Crystal record: MgAg2SiS4 (Aem2)

This crystal was built from MgAg2SiS4 (I-4; itself made from AgInTe2 by substitution) by rearranging the Mg and Ag atoms into a pattern of space group Aem2.

Method
VASP relaxed the cell in PBEsol, with PBE PAW potentials (Mg, Si, S, Ag), a 450 eV cutoff, Gaussian smearing of 0.02 eV. A copy was also relaxed with the machine-learned potential MACE-MPA-0.

Computing times, on virtual CPUs of a shared server
Method | k-points | One run
PBEsol (VASP) | 4×4×4 | 3.2 min on 2 CPUs
MACE-MPA-0 | n/a | 3.4 s on 1 CPU
One run is the wall time to compute the 16-atom cell from scratch, at fixed geometry with those k-points, plus any analysis of its bands, orbitals and charges, which differs between methods.

The formation energy's elemental references include the S8 molecule.

Structure
The crystal is orthorhombic (Aem2). Its primitive cell in extended XYZ format, in Å:
16
Lattice="2.8146 -2.8146 5.3621 2.8146 -2.8146 -5.3621 5.5887 5.5887 0" pbc="T T T"
Mg 5.619 -2.825 -2.666
Mg 2.805 -0.01 -2.666
Ag 8.414 -0.03 2.671
Ag 8.377 2.748 5.336
Ag 5.635 0.006 -0.026
Ag 5.599 2.784 2.671
Si 8.39 2.761 0.001
Si 5.622 -0.007 -5.361
S 4.06 -1.569 1.27
S 6.837 1.208 -4.154
S 4.079 -4.029 -1.229
S 4.009 1.53 -1.229
S 1.6 -1.55 -1.229
S 7.159 -1.621 -1.229
S 7.175 1.546 1.208
S 4.363 -1.266 -4.092

Properties
Method | Band gap (eV) | Formation energy (eV/atom) | Volume per atom (Å³) | Bulk modulus (GPa)
PBEsol | 1.43 | −0.656 | 21.09 | n/a
MACE-MPA-0 | n/a | −0.646 | 22.25 | 54

In PBEsol the gap is direct in this ordered cell; the valence edge is mainly S p and Ag d; the conduction edge is mainly S s and Ag s.

Stability
At 0 K, MACE-MPA-0 finds no imaginary vibration in a supercell of 64 atoms. In PBEsol another ordering, of space group I-4, lies 11 meV/atom lower.